Relaxed structures: UReB3

Biaxial strain was applied to UReB3 in the (0001) plane. Positive strain is tensile. The atoms and the rest of the lattice relaxed, so that the only stress is the imposed one.

UReB3 (P63/mmc), relaxed in mBEEF (VASP):
{"group": "P6_3/mmc", "cell": {"a": 5.013, "c": 5.04}, "sites": [["B", "6h", 0.2195, 0.4389, 0.25], ["Re", "2a", 0, 0, 0], ["U", "2d", "1/3", "2/3", 0.75]]}

UReB3 (P63/mmc), +1.2% biaxial strain in the (0001) plane, relaxed in r2SCAN (our DFT code):
{"group": "P6_3/mmc", "cell": {"a": 5.122, "c": 5.068}, "sites": [["B", "6h", 0.2202, 0.4404, 0.25], ["Re", "2a", 0, 0, 0], ["U", "2d", "1/3", "2/3", 0.75]]}

UReB3 (P63/mmc), +1.2% biaxial strain in the (0001) plane, relaxed in PBEsol (our DFT code):
{"group": "P6_3/mmc", "cell": {"a": 5.099, "c": 5.029}, "sites": [["B", "6h", 0.2197, 0.4393, 0.25], ["Re", "2a", 0, 0, 0], ["U", "2d", "1/3", "2/3", 0.75]]}

UReB3 (P63/mmc), +1.2% biaxial strain in the (0001) plane, relaxed in r2SCAN+SOC (our DFT code):
{"group": "P6_3/mmc", "cell": {"a": 5.125, "c": 5.073}, "sites": [["B", "6h", 0.2202, 0.4405, 0.25], ["Re", "2a", 0, 0, 0], ["U", "2d", "1/3", "2/3", 0.75]]}

UReB3 (P63/mmc), +1.2% biaxial strain in the (0001) plane, relaxed in mBEEF (VASP):
{"group": "P6_3/mmc", "cell": {"a": 5.074, "c": 5.009}, "sites": [["B", "6h", 0.2199, 0.4397, 0.25], ["Re", "2a", 0, 0, 0], ["U", "2d", "1/3", "2/3", 0.75]]}

UReB3 (P63/mmc), +1.2% biaxial strain in the (0001) plane, relaxed in HSE06 (our DFT code):
{"group": "P6_3/mmc", "cell": {"a": 5.101, "c": 5.02}, "sites": [["B", "6h", 0.2203, 0.4405, 0.25], ["Re", "2a", 0, 0, 0], ["U", "2d", "1/3", "2/3", 0.75]]}

UReB3 (P63/mmc), +2.4% biaxial strain in the (0001) plane, relaxed in r2SCAN (our DFT code):
{"group": "P6_3/mmc", "cell": {"a": 5.183, "c": 5.043}, "sites": [["B", "6h", 0.2206, 0.4413, 0.25], ["Re", "2a", 0, 0, 0], ["U", "2d", "1/3", "2/3", 0.75]]}

UReB3 (P63/mmc), +2.4% biaxial strain in the (0001) plane, relaxed in PBEsol (our DFT code):
{"group": "P6_3/mmc", "cell": {"a": 5.16, "c": 5.005}, "sites": [["B", "6h", 0.22, 0.44, 0.25], ["Re", "2a", 0, 0, 0], ["U", "2d", "1/3", "2/3", 0.75]]}

UReB3 (P63/mmc), +2.4% biaxial strain in the (0001) plane, relaxed in r2SCAN+SOC (our DFT code):
{"group": "P6_3/mmc", "cell": {"a": 5.186, "c": 5.05}, "sites": [["B", "6h", 0.2206, 0.4413, 0.25], ["Re", "2a", 0, 0, 0], ["U", "2d", "1/3", "2/3", 0.75]]}

UReB3 (P63/mmc), +2.4% biaxial strain in the (0001) plane, relaxed in mBEEF (VASP):
{"group": "P6_3/mmc", "cell": {"a": 5.134, "c": 4.983}, "sites": [["B", "6h", 0.2202, 0.4405, 0.25], ["Re", "2a", 0, 0, 0], ["U", "2d", "1/3", "2/3", 0.75]]}

UReB3 (P63/mmc), +2.4% biaxial strain in the (0001) plane, relaxed in HSE06 (our DFT code):
{"group": "P6_3/mmc", "cell": {"a": 5.161, "c": 5.0}, "sites": [["B", "6h", 0.2206, 0.4413, 0.25], ["Re", "2a", 0, 0, 0], ["U", "2d", "1/3", "2/3", 0.75]]}

UReB3 (P63/mmc), +3.6% biaxial strain in the (0001) plane, relaxed in r2SCAN (our DFT code):
{"group": "P6_3/mmc", "cell": {"a": 5.243, "c": 5.021}, "sites": [["B", "6h", 0.221, 0.442, 0.25], ["Re", "2a", 0, 0, 0], ["U", "2d", "1/3", "2/3", 0.75]]}

UReB3 (P63/mmc), +3.6% biaxial strain in the (0001) plane, relaxed in PBEsol (our DFT code):
{"group": "P6_3/mmc", "cell": {"a": 5.22, "c": 4.985}, "sites": [["B", "6h", 0.2203, 0.4407, 0.25], ["Re", "2a", 0, 0, 0], ["U", "2d", "1/3", "2/3", 0.75]]}

UReB3 (P63/mmc), +3.6% biaxial strain in the (0001) plane, relaxed in LDA+SOC (our DFT code):
{"group": "P6_3/mmc", "cell": {"a": 5.194, "c": 4.969}, "sites": [["B", "6h", 0.2208, 0.4415, 0.25], ["Re", "2a", 0, 0, 0], ["U", "2d", "1/3", "2/3", 0.75]]}

UReB3 (P63/mmc), +3.6% biaxial strain in the (0001) plane, relaxed in r2SCAN+SOC (our DFT code):
{"group": "P6_3/mmc", "cell": {"a": 5.247, "c": 5.03}, "sites": [["B", "6h", 0.221, 0.442, 0.25], ["Re", "2a", 0, 0, 0], ["U", "2d", "1/3", "2/3", 0.75]]}

UReB3 (P63/mmc), +3.6% biaxial strain in the (0001) plane, relaxed in mBEEF (VASP):
{"group": "P6_3/mmc", "cell": {"a": 5.194, "c": 4.96}, "sites": [["B", "6h", 0.2206, 0.4412, 0.25], ["Re", "2a", 0, 0, 0], ["U", "2d", "1/3", "2/3", 0.75]]}

UReB3 (P63/mmc), +3.6% biaxial strain in the (0001) plane, relaxed in HSE06 (our DFT code):
{"group": "P6_3/mmc", "cell": {"a": 5.222, "c": 4.983}, "sites": [["B", "6h", 0.221, 0.4419, 0.25], ["Re", "2a", 0, 0, 0], ["U", "2d", "1/3", "2/3", 0.75]]}

UReB3 (P63/mmc), +3.6% biaxial strain in the (0001) plane, other dimensions held, relaxed in r2SCAN (our DFT code):
{"group": "P6_3/mmc", "cell": {"a": 5.243, "c": 5.097}, "sites": [["B", "6h", 0.2209, 0.4417, 0.25], ["Re", "2a", 0, 0, 0], ["U", "2d", "1/3", "2/3", 0.75]]}

UReB3 (P63/mmc), +3.6% biaxial strain in the (0001) plane, other dimensions held, relaxed in PBEsol (our DFT code):
{"group": "P6_3/mmc", "cell": {"a": 5.22, "c": 5.056}, "sites": [["B", "6h", 0.2202, 0.4403, 0.25], ["Re", "2a", 0, 0, 0], ["U", "2d", "1/3", "2/3", 0.75]]}

UReB3 (P63/mmc), +3.6% biaxial strain in the (0001) plane, other dimensions held, relaxed in r2SCAN+SOC (our DFT code):
{"group": "P6_3/mmc", "cell": {"a": 5.247, "c": 5.1}, "sites": [["B", "6h", 0.2209, 0.4418, 0.25], ["Re", "2a", 0, 0, 0], ["U", "2d", "1/3", "2/3", 0.75]]}

UReB3 (P63/mmc), +3.6% biaxial strain in the (0001) plane, other dimensions held, relaxed in mBEEF (VASP):
{"group": "P6_3/mmc", "cell": {"a": 5.194, "c": 5.04}, "sites": [["B", "6h", 0.2204, 0.4408, 0.25], ["Re", "2a", 0, 0, 0], ["U", "2d", "1/3", "2/3", 0.75]]}

UReB3 (P63/mmc), +3.6% biaxial strain in the (0001) plane, other dimensions held, relaxed in HSE06 (our DFT code):
{"group": "P6_3/mmc", "cell": {"a": 5.222, "c": 5.043}, "sites": [["B", "6h", 0.2208, 0.4416, 0.25], ["Re", "2a", 0, 0, 0], ["U", "2d", "1/3", "2/3", 0.75]]}
